Relaxed structures: C4H11NO2

Hydrostatic pressure was applied to C4H11NO2. The atoms and the lattice relaxed at each pressure.

C4H11NO2 (P21/c), relaxed in r2SCAN+D3(BJ) (our DFT code) (doubtful: two programs disagree under rVV10):
{"group": "P2_1/c", "cell": {"a": 5.959, "b": 10.583, "c": 10.254, "beta": 123.46}, "sites": [["C", "4e", 0.1744, 0.0693, 0.2193], ["C", "4e", 0.3312, 0.6102, 0.0917], ["C", "4e", 0.4149, 0.1499, 0.2547], ["C", "4e", 0.4633, 0.1397, 0.1235], ["H", "4e", 0.0068, 0.6042, 0.388], ["H", "4e", 0.0442, 0.5999, 0.629], ["H", "4e", 0.1457, 0.0813, 0.3156], ["H", "4e", 0.1614, 0.6681, 0.0692], ["H", "4e", 0.1853, 0.1923, 0.6643], ["H", "4e", 0.2838, 0.5116, 0.0965], ["H", "4e", 0.2847, 0.1991, 0.9026], ["H", "4e", 0.3571, 0.6208, 0.9948], ["H", "4e", 0.3618, 0.6982, 0.3451], ["H", "4e", 0.4906, 0.5415, 0.3873], ["H", "4e", 0.4994, 0.6607, 0.7116], ["N", "4e", 0.3485, 0.219, 0.7696], ["O", "4e", 0.2195, 0.559, 0.7021], ["O", "4e", 0.2337, 0.1836, 0.9816]]}

C4H11NO2 (P21/c), relaxed in rVV10 (our DFT code) (doubtful: two programs disagree under rVV10):
{"group": "P2_1/c", "cell": {"a": 5.98, "b": 10.772, "c": 10.213, "beta": 123.7}, "sites": [["C", "4e", 0.1842, 0.0709, 0.226], ["C", "4e", 0.3167, 0.6121, 0.0872], ["C", "4e", 0.4249, 0.1489, 0.2568], ["C", "4e", 0.4683, 0.1341, 0.1225], ["H", "4e", 0.0005, 0.6044, 0.3823], ["H", "4e", 0.0456, 0.5969, 0.6353], ["H", "4e", 0.1475, 0.6691, 0.067], ["H", "4e", 0.1613, 0.0854, 0.3251], ["H", "4e", 0.1947, 0.1949, 0.6592], ["H", "4e", 0.268, 0.5142, 0.0898], ["H", "4e", 0.2887, 0.1953, 0.8988], ["H", "4e", 0.3388, 0.6243, 0.988], ["H", "4e", 0.3554, 0.6899, 0.349], ["H", "4e", 0.4885, 0.6624, 0.7142], ["H", "4e", 0.4898, 0.5359, 0.387], ["N", "4e", 0.3584, 0.2199, 0.7676], ["O", "4e", 0.2248, 0.5579, 0.7107], ["O", "4e", 0.2352, 0.1772, 0.9774]]}

C4H11NO2 (P21/c), relaxed in HSE06+D3(BJ) (VASP):
{"group": "P2_1/c", "cell": {"a": 5.948, "b": 10.753, "c": 10.137, "beta": 123.43}, "sites": [["C", "4e", 0.1847, 0.0694, 0.2239], ["C", "4e", 0.3204, 0.6113, 0.0917], ["C", "4e", 0.4221, 0.1484, 0.2543], ["C", "4e", 0.4647, 0.1351, 0.1198], ["H", "4e", 0.0004, 0.1041, 0.1177], ["H", "4e", 0.0473, 0.5967, 0.6332], ["H", "4e", 0.1521, 0.6681, 0.0723], ["H", "4e", 0.1633, 0.082, 0.3239], ["H", "4e", 0.1912, 0.1976, 0.6596], ["H", "4e", 0.2726, 0.514, 0.0953], ["H", "4e", 0.2855, 0.1965, 0.8979], ["H", "4e", 0.3411, 0.6231, 0.9918], ["H", "4e", 0.3611, 0.692, 0.3518], ["H", "4e", 0.4888, 0.538, 0.3886], ["H", "4e", 0.4941, 0.6647, 0.715], ["N", "4e", 0.3548, 0.2226, 0.7664], ["O", "4e", 0.2241, 0.5568, 0.705], ["O", "4e", 0.234, 0.176, 0.9761]]}

C4H11NO2 (P21/c), at 1.5 GPa, relaxed in r2SCAN+D3(BJ) (our DFT code):
{"group": "P2_1/c", "cell": {"a": 5.725, "b": 10.166, "c": 10.237, "beta": 123.97}, "sites": [["C", "4e", 0.1122, 0.6496, 0.7657], ["C", "4e", 0.1663, 0.6035, 0.9216], ["C", "4e", 0.2022, 0.1427, 0.8614], ["C", "4e", 0.2806, 0.5683, 0.7205], ["H", "4e", 0.0317, 0.6581, 0.9471], ["H", "4e", 0.086, 0.6539, 0.2985], ["H", "4e", 0.119, 0.0009, 0.4167], ["H", "4e", 0.1818, 0.6853, 0.1797], ["H", "4e", 0.2148, 0.1065, 0.1208], ["H", "4e", 0.2421, 0.6062, 0.6098], ["H", "4e", 0.2767, 0.041, 0.8761], ["H", "4e", 0.3126, 0.2022, 0.8227], ["H", "4e", 0.3864, 0.6184, 0.0174], ["H", "4e", 0.4697, 0.2031, 0.0844], ["H", "4e", 0.4945, 0.0811, 0.6879], ["N", "4e", 0.2125, 0.7141, 0.2833], ["O", "4e", 0.2027, 0.0654, 0.2048], ["O", "4e", 0.254, 0.1937, 0.0037]]}

C4H11NO2 (P21/c), at 1.5 GPa, relaxed in rVV10 (our DFT code):
{"group": "P2_1/c", "cell": {"a": 5.763, "b": 10.26, "c": 10.243, "beta": 123.83}, "sites": [["C", "4e", 0.1114, 0.6496, 0.7679], ["C", "4e", 0.1658, 0.6045, 0.9252], ["C", "4e", 0.2025, 0.1409, 0.8596], ["C", "4e", 0.283, 0.5693, 0.7237], ["H", "4e", 0.0311, 0.6592, 0.9507], ["H", "4e", 0.0809, 0.6536, 0.2993], ["H", "4e", 0.1187, 0.5004, 0.9213], ["H", "4e", 0.1754, 0.6849, 0.1789], ["H", "4e", 0.2192, 0.1058, 0.1234], ["H", "4e", 0.2437, 0.6057, 0.6117], ["H", "4e", 0.2746, 0.039, 0.8742], ["H", "4e", 0.3153, 0.1993, 0.8216], ["H", "4e", 0.3856, 0.6195, 0.0212], ["H", "4e", 0.4725, 0.2014, 0.0841], ["H", "4e", 0.4931, 0.0832, 0.6843], ["N", "4e", 0.2083, 0.7135, 0.284], ["O", "4e", 0.2101, 0.0655, 0.2098], ["O", "4e", 0.2562, 0.192, 0.0041]]}

C4H11NO2 (P21/c), at 1.5 GPa, relaxed in HSE06+D3(BJ) (VASP):
{"group": "P2_1/c", "cell": {"a": 5.743, "b": 10.264, "c": 10.183, "beta": 124.18}, "sites": [["C", "4e", 0.1668, 0.0677, 0.2216], ["C", "4e", 0.3182, 0.6049, 0.0788], ["C", "4e", 0.4221, 0.1488, 0.2645], ["C", "4e", 0.4792, 0.1402, 0.1359], ["H", "4e", 0.0182, 0.605, 0.389], ["H", "4e", 0.0304, 0.6059, 0.6235], ["H", "4e", 0.1297, 0.0802, 0.3154], ["H", "4e", 0.135, 0.66, 0.0541], ["H", "4e", 0.1798, 0.1889, 0.6752], ["H", "4e", 0.2783, 0.5017, 0.0832], ["H", "4e", 0.3, 0.2018, 0.9118], ["H", "4e", 0.3339, 0.6986, 0.3267], ["H", "4e", 0.3452, 0.6192, 0.9819], ["H", "4e", 0.4759, 0.5391, 0.3771], ["H", "4e", 0.4881, 0.6564, 0.7036], ["N", "4e", 0.3556, 0.2166, 0.7801], ["O", "4e", 0.2116, 0.5641, 0.7048], ["O", "4e", 0.2464, 0.1892, 0.9921]]}

C4H11NO2 (P21/c), at 3 GPa, relaxed in r2SCAN+D3(BJ) (our DFT code):
{"group": "P2_1/c", "cell": {"a": 5.623, "b": 9.875, "c": 9.991, "beta": 122.79}, "sites": [["C", "4e", 0.1222, 0.6503, 0.77], ["C", "4e", 0.178, 0.5992, 0.928], ["C", "4e", 0.194, 0.1471, 0.8543], ["C", "4e", 0.2853, 0.5675, 0.7169], ["H", "4e", 0.0379, 0.6509, 0.9555], ["H", "4e", 0.0972, 0.6484, 0.306], ["H", "4e", 0.1388, 0.0092, 0.4226], ["H", "4e", 0.2032, 0.6789, 0.1869], ["H", "4e", 0.2108, 0.1129, 0.1133], ["H", "4e", 0.244, 0.608, 0.6041], ["H", "4e", 0.2737, 0.043, 0.8738], ["H", "4e", 0.3009, 0.206, 0.8093], ["H", "4e", 0.3974, 0.6172, 0.0234], ["H", "4e", 0.4649, 0.2078, 0.0793], ["H", "4e", 0.4879, 0.0785, 0.6936], ["N", "4e", 0.2266, 0.7099, 0.2903], ["O", "4e", 0.2023, 0.069, 0.2003], ["O", "4e", 0.2456, 0.2054, 0.9966]]}

C4H11NO2 (P21/c), at 3 GPa, relaxed in rVV10 (our DFT code):
{"group": "P2_1/c", "cell": {"a": 5.663, "b": 9.97, "c": 10.017, "beta": 122.6}, "sites": [["C", "4e", 0.1218, 0.6501, 0.7722], ["C", "4e", 0.1777, 0.6, 0.9311], ["C", "4e", 0.1935, 0.1453, 0.8522], ["C", "4e", 0.2876, 0.568, 0.7201], ["H", "4e", 0.0369, 0.6514, 0.9585], ["H", "4e", 0.0941, 0.6482, 0.3069], ["H", "4e", 0.1399, 0.0082, 0.4267], ["H", "4e", 0.1989, 0.6792, 0.1864], ["H", "4e", 0.2135, 0.1124, 0.1154], ["H", "4e", 0.2471, 0.6071, 0.6066], ["H", "4e", 0.2713, 0.0413, 0.8715], ["H", "4e", 0.3024, 0.2038, 0.8079], ["H", "4e", 0.3962, 0.6188, 0.0267], ["H", "4e", 0.4652, 0.2064, 0.078], ["H", "4e", 0.4868, 0.0799, 0.6902], ["N", "4e", 0.2241, 0.7098, 0.2911], ["O", "4e", 0.2084, 0.0696, 0.2048], ["O", "4e", 0.2463, 0.2036, 0.9962]]}

C4H11NO2 (P21/c), at 3 GPa, relaxed in HSE06+D3(BJ) (VASP):
{"group": "P2_1/c", "cell": {"a": 5.633, "b": 9.943, "c": 9.989, "beta": 123.12}, "sites": [["C", "4e", 0.1176, 0.65, 0.7693], ["C", "4e", 0.1733, 0.6011, 0.9277], ["C", "4e", 0.1984, 0.1446, 0.8562], ["C", "4e", 0.2827, 0.5674, 0.7188], ["H", "4e", 0.0347, 0.6544, 0.9547], ["H", "4e", 0.0911, 0.65, 0.3037], ["H", "4e", 0.1306, 0.0061, 0.4228], ["H", "4e", 0.1928, 0.6815, 0.1832], ["H", "4e", 0.2134, 0.1117, 0.1161], ["H", "4e", 0.2432, 0.6073, 0.6061], ["H", "4e", 0.2748, 0.0408, 0.8734], ["H", "4e", 0.3072, 0.2034, 0.8129], ["H", "4e", 0.3939, 0.6179, 0.0239], ["H", "4e", 0.4709, 0.2056, 0.0821], ["H", "4e", 0.4907, 0.0791, 0.6904], ["N", "4e", 0.219, 0.7115, 0.2876], ["O", "4e", 0.2013, 0.068, 0.2017], ["O", "4e", 0.2524, 0.1998, 0.9999]]}

C4H11NO2 (P21/c), at 4.5 GPa, relaxed in r2SCAN+D3(BJ) (our DFT code) (doubtful: two programs disagree under rVV10):
{"group": "P2_1/c", "cell": {"a": 5.459, "b": 9.659, "c": 9.859, "beta": 122.65}, "sites": [["C", "4e", 0.1155, 0.6437, 0.7644], ["C", "4e", 0.1727, 0.5965, 0.9255], ["C", "4e", 0.2076, 0.1448, 0.8659], ["C", "4e", 0.2854, 0.558, 0.7133], ["H", "4e", 0.0185, 0.6461, 0.948], ["H", "4e", 0.0856, 0.6485, 0.299], ["H", "4e", 0.1487, 0.0152, 0.4262], ["H", "4e", 0.191, 0.6822, 0.1742], ["H", "4e", 0.2131, 0.1299, 0.1095], ["H", "4e", 0.2415, 0.5974, 0.5979], ["H", "4e", 0.2896, 0.0379, 0.8902], ["H", "4e", 0.3196, 0.1998, 0.8176], ["H", "4e", 0.3949, 0.6215, 0.0222], ["H", "4e", 0.4574, 0.7077, 0.3816], ["H", "4e", 0.4815, 0.0708, 0.6969], ["N", "4e", 0.2185, 0.7119, 0.2806], ["O", "4e", 0.2019, 0.0808, 0.2], ["O", "4e", 0.2528, 0.2112, 0.0026]]}

C4H11NO2 (P21/c), at 4.5 GPa, relaxed in rVV10 (our DFT code) (doubtful: two programs disagree under rVV10):
{"group": "P2_1/c", "cell": {"a": 5.52, "b": 9.743, "c": 9.89, "beta": 122.6}, "sites": [["C", "4e", 0.1134, 0.6431, 0.7659], ["C", "4e", 0.1724, 0.5964, 0.9282], ["C", "4e", 0.2084, 0.1428, 0.8649], ["C", "4e", 0.286, 0.5592, 0.7153], ["H", "4e", 0.0143, 0.643, 0.9494], ["H", "4e", 0.0791, 0.6486, 0.3003], ["H", "4e", 0.1568, 0.0155, 0.4309], ["H", "4e", 0.1782, 0.6817, 0.1719], ["H", "4e", 0.2185, 0.1294, 0.1106], ["H", "4e", 0.2406, 0.598, 0.599], ["H", "4e", 0.2885, 0.0358, 0.8893], ["H", "4e", 0.3212, 0.197, 0.8166], ["H", "4e", 0.3912, 0.6249, 0.0254], ["H", "4e", 0.4461, 0.7057, 0.3784], ["H", "4e", 0.4826, 0.0735, 0.6948], ["N", "4e", 0.2114, 0.7114, 0.2803], ["O", "4e", 0.2087, 0.0811, 0.2032], ["O", "4e", 0.2558, 0.2097, 0.0031]]}

C4H11NO2 (P21/c), at 4.5 GPa, relaxed in HSE06+D3(BJ) (VASP):
{"group": "P2_1/c", "cell": {"a": 5.464, "b": 9.708, "c": 9.845, "beta": 122.91}, "sites": [["C", "4e", 0.11, 0.6438, 0.7639], ["C", "4e", 0.1675, 0.5984, 0.9255], ["C", "4e", 0.2127, 0.1426, 0.8678], ["C", "4e", 0.2831, 0.559, 0.7153], ["H", "4e", 0.0114, 0.6475, 0.9467], ["H", "4e", 0.0757, 0.6496, 0.2965], ["H", "4e", 0.1459, 0.0127, 0.4274], ["H", "4e", 0.1752, 0.6841, 0.1694], ["H", "4e", 0.2174, 0.1278, 0.1117], ["H", "4e", 0.2409, 0.5984, 0.6003], ["H", "4e", 0.2919, 0.036, 0.8897], ["H", "4e", 0.3266, 0.1979, 0.8212], ["H", "4e", 0.3895, 0.6245, 0.0229], ["H", "4e", 0.4451, 0.706, 0.3763], ["H", "4e", 0.4843, 0.0728, 0.6933], ["N", "4e", 0.2082, 0.7126, 0.2775], ["O", "4e", 0.2023, 0.0794, 0.2013], ["O", "4e", 0.2598, 0.2062, 0.0062]]}
